Relaxed structures: TaPt3

The amount of Zn in TaPt3 was varied, by putting it in place of one Pt atom (site 2 of 2) in cells of 32, 16 and 8 atoms. In each cell the atoms and the lattice relaxed.

Zn substituting for Pt (site 2 of 2) in TaPt3 (Pmmn), 4.17% Zn, relaxed in r2SCAN (VASP):
{"group": "Imm2", "cell": {"a": 9.211, "b": 11.13, "c": 9.748}, "sites": [["Pt", "2a", 0, 0, 0.3297], ["Pt", "2a", 0, 0, 0.8267], ["Pt", "2b", 0, 0.5, 0.3299], ["Pt", "4d", 0, 0.1246, 0.0819], ["Pt", "4d", 0, 0.1255, 0.5804], ["Pt", "4d", 0, 0.375, 0.0818], ["Pt", "4d", 0, 0.3785, 0.5931], ["Pt", "8e", 0.2448, 0.3762, 0.9137], ["Pt", "8e", 0.2472, 0.3741, 0.4176], ["Pt", "8e", 0.2485, 0.2512, 0.1707], ["Ta", "4c", 0.2443, 0, 0.1677], ["Ta", "4c", 0.2491, 0.5, 0.1692], ["Ta", "4d", 0, 0.2449, 0.8273], ["Ta", "4d", 0, 0.2494, 0.3308], ["Zn", "2b", 0, 0.5, 0.8415]]}

Zn substituting for Pt (site 2 of 2) in TaPt3 (Pmmn), 4.17% Zn, relaxed in PBEsol (VASP):
{"group": "Imm2", "cell": {"a": 9.141, "b": 11.067, "c": 9.701}, "sites": [["Pt", "2a", 0, 0, 0.3302], ["Pt", "2a", 0, 0, 0.8277], ["Pt", "2b", 0, 0.5, 0.3303], ["Pt", "4d", 0, 0.1247, 0.0819], ["Pt", "4d", 0, 0.1254, 0.581], ["Pt", "4d", 0, 0.375, 0.0819], ["Pt", "4d", 0, 0.3781, 0.5911], ["Pt", "8e", 0.2456, 0.376, 0.9142], ["Pt", "8e", 0.2476, 0.3743, 0.4175], ["Pt", "8e", 0.2488, 0.2508, 0.1703], ["Ta", "4c", 0.2448, 0, 0.1678], ["Ta", "4c", 0.2493, 0.5, 0.1689], ["Ta", "4d", 0, 0.2454, 0.8279], ["Ta", "4d", 0, 0.2494, 0.3312], ["Zn", "2b", 0, 0.5, 0.8405]]}

Zn substituting for Pt (site 2 of 2) in TaPt3 (Pmmn), 8.33% Zn, relaxed in r2SCAN (VASP):
{"group": "Fmm2", "cell": {"a": 9.249, "b": 11.132, "c": 9.685}, "sites": [["Pt", "4a", 0, 0, 0.0817], ["Pt", "8b", 0.25, 0.25, 0.4195], ["Pt", "8c", 0, 0.1209, 0.3427], ["Pt", "8c", 0, 0.1254, 0.8301], ["Pt", "16e", 0.2461, 0.1244, 0.6636], ["Ta", "8c", 0, 0.2447, 0.0791], ["Ta", "8d", 0.2437, 0, 0.9158], ["Zn", "4a", 0, 0, 0.5895]]}

Zn substituting for Pt (site 2 of 2) in TaPt3 (Pmmn), 8.33% Zn, relaxed in PBEsol (VASP):
{"group": "Fmm2", "cell": {"a": 9.176, "b": 11.067, "c": 9.644}, "sites": [["Pt", "4a", 0, 0, 0.0818], ["Pt", "8b", 0.25, 0.25, 0.4195], ["Pt", "8c", 0, 0.1214, 0.3409], ["Pt", "8c", 0, 0.1252, 0.8304], ["Pt", "16e", 0.2465, 0.1245, 0.6641], ["Ta", "8c", 0, 0.2452, 0.0797], ["Ta", "8d", 0.2444, 0, 0.9162], ["Zn", "4a", 0, 0, 0.5884]]}

Zn substituting for Pt (site 2 of 2) in TaPt3 (Pmmn), 16.7% Zn, relaxed in r2SCAN (VASP):
8
Lattice="-4.6156 0 0 0 0 -4.8133 0 -5.5832 0" pbc="T T T"
Pt -2.308 -4.178 -3.954
Pt -2.308 -1.406 -3.954
Zn 0 -2.792 -3.313
Ta 0 0 -3.163
Ta -2.308 -2.792 -1.557
Pt -2.308 0 -1.603
Pt 0 -4.153 -0.855
Pt 0 -1.43 -0.855

Zn substituting for Pt (site 2 of 2) in TaPt3 (Pmmn), 16.7% Zn, relaxed in PBEsol (VASP):
8
Lattice="-4.5842 0 0 0 0 -4.7927 0 -5.5461 0" pbc="T T T"
Pt -2.292 -4.151 -3.944
Pt -2.292 -1.395 -3.944
Zn 0 -2.773 -3.283
Ta 0 0 -3.156
Ta -2.292 -2.773 -1.563
Pt -2.292 0 -1.602
Pt 0 -4.128 -0.839
Pt 0 -1.418 -0.839
